NiRhAs2Se6 (C2)

This crystal was modelled from NiAsSe3 (C2/m; itself made from NiPS3 by substitution) by replacing 50% of the Ni by Rh in an ordered pattern.

We optimised the atoms and lattice with plane-wave rev-vdW-DF2 in VASP, keeping the symmetry.

Computing times, on virtual CPUs of a shared server
Method | k-points | One run
rev-vdW-DF2 (VASP) | 7×7×6 | 2.4 min on 8 CPUs
r2SCAN+rVV10 (VASP) | 7×7×6 | 7.8 min on 12 CPUs
One run is the wall time to compute the 10-atom cell from scratch, at fixed geometry with those k-points, plus any analysis of its bands, orbitals and charges, which differs between methods.

A machine-learned potential finds that this structure, once disturbed, distorts and gains at least 19 meV per atom. The density of states is a broadened average over interpolated bands, and can be 20% or more from the value at the Fermi level itself. The properties listed below are for a state with no moment on Ni.

data_NiRhAs2Se6
_symmetry_space_group_name_H-M 'C2'
_symmetry_Int_Tables_number 5
_cell_length_a 6.435
_cell_length_b 11.168
_cell_length_c 6.396
_cell_angle_alpha 90
_cell_angle_beta 108.22
_cell_angle_gamma 90
loop_
_atom_site_label
_atom_site_fract_x
_atom_site_fract_y
_atom_site_fract_z
Rh1 0 0.6674 0
Ni1 0 0.3322 0
As1 0.0664 0.0003 0.2085
Se1 0.2699 0.2002 0.2432
Se2 0.1785 0.4969 0.2417
Se3 0.2225 0.3028 0.7599

Property | rev-vdW-DF2
Formation energy (eV/atom) | −0.183
Volume per atom (Å³) | 21.83
Density of states within 0.4 eV of E_F (states/eV per atom) | 0.48

It has no band gap in rev-vdW-DF2, and the states at the Fermi level are mainly Se p and Ni d.